Relaxed structures: TiN

One point defect at a time was put into TiN: N vacancy; Ti vacancy; N interstitial. The perfect cell has 32 atoms. Its lattice was held, and the atoms relaxed.

A neutral N interstitial in TiN (Fm-3m), 32-atom cell, relaxed in PBE (VASP):
{"group": "Fmmm", "cell": {"a": 8.499, "b": 12.019, "c": 12.019}, "sites": [["N", "4a", 0, 0, 0], ["N", "8c", 0, 0.25, 0.25], ["N", "8h", 0, 0.2498, 0.5], ["N", "8i", 0, 0, 0.2442], ["N", "8i", 0, 0, 0.4443], ["N", "32p", 0.249, 0.1256, 0.1255], ["Ti", "8d", 0.25, 0, 0.25], ["Ti", "8e", 0.25, 0.25, 0], ["Ti", "8f", 0.25, 0.25, 0.25], ["Ti", "8g", 0.2372, 0, 0.5], ["Ti", "16m", 0, 0.1238, 0.1222], ["Ti", "16m", 0, 0.1396, 0.3675]]}
